Sn3Se4Te2 (P-6m2)

Sn3Se4Te2 was built from Mo3Se4Te2 (P-6m2) by replacing Mo by Sn.

How was it computed?
Structure relaxed by r2SCAN+D3(BJ) in the program VASP. Also run on that structure: the hybrid HSE06+D3(BJ) (VASP).

Computing times, on virtual CPUs of a shared Intel Xeon server
Method | k-points | One run
r2SCAN+D3(BJ) (VASP) | 11×11×2 | not given
r2SCAN+D3(BJ) (GPAW) | 11×11×2 | 2.7 min on 8 CPUs
rSCAN (GPAW) | 11×11×2 | 3.6 min on 6 CPUs
mTASK (VASP) | 11×11×2 | not given
HSE06+D3(BJ) (VASP) | 10×10×2 | not given
HSEsol (VASP) | 6×6×1 | not given
One run is the wall time to compute the 9-atom cell from scratch, at fixed geometry with those k-points, plus any analysis of its bands, orbitals and charges, which differs between methods. HSE06+D3(BJ) (VASP) takes its exact exchange from every second k-point along each axis.

The cell's proportions changed by 41% as it relaxed. A machine-learned potential finds that this structure, once disturbed, distorts and gains at least 35 meV per atom. HSE06+D3(BJ) tends to make a metal's bands too wide and its moments too large, so a GGA is often nearer to measurement. The density of states is a broadened average over interpolated bands, and can be 20% or more from the value at the Fermi level itself.

Where are the atoms?
Hexagonal, P-6m2 (No. 187), with a = 4.074 Å, c = 17.831 Å
Se 2i (2/3, 1/3, 0.2452), 2i (2/3, 1/3, 0.4341)
Sn 1e (2/3, 1/3, 0), 2g (0, 0, 0.3337)
Te 2g (0, 0, 0.1067)

What does the calculation predict?
Method | Formation energy (eV/atom) | Volume per atom (Å³) | Density of states at E_F (states/eV per atom)
r2SCAN+D3(BJ) | −0.117 | 28.48 | 0.41
HSE06+D3(BJ) | n/a | n/a | 0.34

It has no band gap in r2SCAN+D3(BJ), and the states at the Fermi level are mainly Te p and Se p. It has none in HSE06+D3(BJ) either. With 14×14×3 k-points in place of 11×11×2, r2SCAN+D3(BJ) gives a density of states at E_F of 0.45 states/eV per atom.